Relaxed structures: AgInO2

In AgInO2, every In atom was replaced by Al, Sc or Bi. Each began in the structure of AgInO2, and the atoms and the lattice relaxed within its symmetry.

AgScO2 (R-3m), relaxed in PBE (VASP):
{"group": "R-3m", "cell": {"a": 3.241, "c": 18.693}, "sites": [["Ag", "3a", 0, 0, 0], ["O", "6c", 0, 0, 0.1117], ["Sc", "3b", 0, 0, 0.5]]}

AgScO2 (R-3m), held on the lattice of AgInO2, relaxed in PBE (VASP):
{"group": "R-3m", "cell": {"a": 3.34, "c": 19.088}, "sites": [["Ag", "3a", 0, 0, 0], ["O", "6c", 0, 0, 0.1126], ["Sc", "3b", 0, 0, 0.5]]}
